BeCd2Zn2S5 (Imm2)

This crystal was built from MgCd2Zn2Te5 (Imm2; itself made from CdTe by substitution) by replacing Mg by Be, then replacing Te by S.

Method
Structure relaxed by r2SCAN in a DFT program. Also run on that structure: the hybrid HSE06. Relaxed separately: PBEsol.

Computing times, on virtual CPUs of a shared Intel Xeon server
Method | k-points | One run
r2SCAN | 7×7×7 | 2.6 min on 2 CPUs
PBEsol | 7×7×7 | 3.1 min on 1 CPU
HSE06 | 4×4×4 | 2.8 min on 2 CPUs
One run is the wall time to compute the 10-atom cell from scratch, at fixed geometry with those k-points, plus any analysis of its bands, orbitals and charges, which differs between methods.

The formation energy's elemental references include the S8 molecule.

Structure
data_BeCd2Zn2S5
_symmetry_space_group_name_H-M 'Imm2'
_symmetry_Int_Tables_number 44
_cell_length_a 3.823
_cell_length_b 3.824
_cell_length_c 28.133
_cell_angle_alpha 90
_cell_angle_beta 90
_cell_angle_gamma 90
loop_
_atom_site_label
_atom_site_fract_x
_atom_site_fract_y
_atom_site_fract_z
Be1 0 0 0.7961
Zn1 0 0 0.9982
Zn2 0 0 0.2094
Cd1 0 0 0.6038
Cd2 0 0 0.3926
S1 0 0.5 0.1619
S2 0.5 0 0.2574
S3 0 0.5 0.3343
S4 0.5 0 0.4507
S5 0.5 0 0.0456

Properties
Property | Method and value
Band gap (eV) | r2SCAN gives 2.26, HSE06 gives 2.88, PBEsol gives 1.72
Formation energy (eV/atom) | r2SCAN gives −0.924, PBEsol gives −0.764
Volume per atom (Å³) | r2SCAN gives 20.57, PBEsol gives 20.11
Mean static permittivity | r2SCAN gives 9.0, PBEsol gives 9.4
Bulk modulus (GPa) | PBEsol gives 74
Harmonic-mean electron mass (m_e) | r2SCAN gives 0.213, PBEsol gives 0.183

In r2SCAN the gap is direct; the valence edge is mainly S p; the conduction edge is mainly Cd s, S s and Zn s.

Stability
At 0 K, r2SCAN finds no imaginary vibration at the zone centre.